NaMnTaO5 (C2/c)

The starting structure is that of NaGeTaO5 (C2/c), with Ge replaced by Mn.

Method
VASP relaxed the atoms and the lattice in PBE+U, with PBE PAW potentials (O, Na_pv, Mn_pv, Ta_pv), a 520 eV cutoff, Gaussian smearing of 0.05 eV, U = 3.9 eV on Mn d and 5×5×3 k-points along the computed cell's own vectors. r2SCAN was run once at that geometry, with no U, from the same starting spins. The spins are collinear and spin–orbit coupling is left out, so no moment has an orbital part. An atom's moment is the part within a sphere round it, so the atoms' moments needn't add up to the cell's. In a test, such moments on V to Ni lay typically 0.2 to 0.4 μB from measured ordered moments. In a test, a search of spin orders like the one below ended with antiparallel spins for three in four known antiferromagnets, and with parallel ones for seven in eight ferromagnets.

Computing times, on virtual CPUs of a shared server
Method | k-points | Work | Runs | Total CPU time
PBE+U (VASP) | 5×5×3 | 1 cell of 16 atoms, relaxed | 6 | 64 min
r2SCAN (VASP) | 5×5×3 | 1 cell of 16 atoms, fixed geometry | 1 | 30 min
A total includes any relaxation, mostly from another method's geometry, and further runs for band edges, spin states, other properties or references, whose cells and meshes can differ.

The PBE+U formation energy is against the pure elements, each relaxed by the same method but with no U on Mn. It includes the fitted corrections of Wang et al. (2021) that the Materials Project uses: −0.687 eV for each O and −1.668 eV for each Mn. In a test on known compounds, such values lay typically 0.05 eV per atom from measured enthalpies, and over 0.18 in one case of ten. It doesn't show whether the crystal is stable against other compounds.

Structure
The crystal is monoclinic, C2/c (No. 15), with a = 7.023 Å, b = 9.311 Å, c = 7.461 Å, β = 115.7°. These and the sites are of the conventional cell, and the computed one has 16 atoms.

Element | Site | Position | Spin moment in PBE+U (μB) | Spin moment in r2SCAN (μB)
O | 4e | 0, 0.0676, 3/4 | −0.02 | −0.01
O | 8f | 0.0717, 0.2026, 0.1061 | −0.04 | 0.01
O | 8f | 0.3081, 0.0393, 0.6039 | −0.04 | 0.01
Na | 4e | 0, 0.6792, 1/4 | 0.00 | 0.00
Mn | 4e | 0, 0.3284, 1/4 | 3.02 | 2.77
Ta | 4a | 0, 0, 0 | 0.06 | 0.07

Results
Net spin moment of the 16-atom cell: PBE+U gives 6.00 μB, r2SCAN gives 5.99 μB
Formation energy: PBE+U gives −2.455 eV/atom
Volume: PBE+U gives 13.74 Å³ per atom

In PBE+U the state given has parallel spins, and a gap at the computed k-points. Its spins started with sizes of 5 μB on Mn. The crystal was first relaxed from a start with parallel spins, and one other pattern of signs was then tried at that geometry. The first state is the one given. The other had antiparallel spins that cancel, and lay 6 meV per atom of Mn above it. So small a difference leaves the true order open. The relaxation kept the symmetry of the atoms and their starting spins. Any distortions of under 0.02 Å were then averaged out.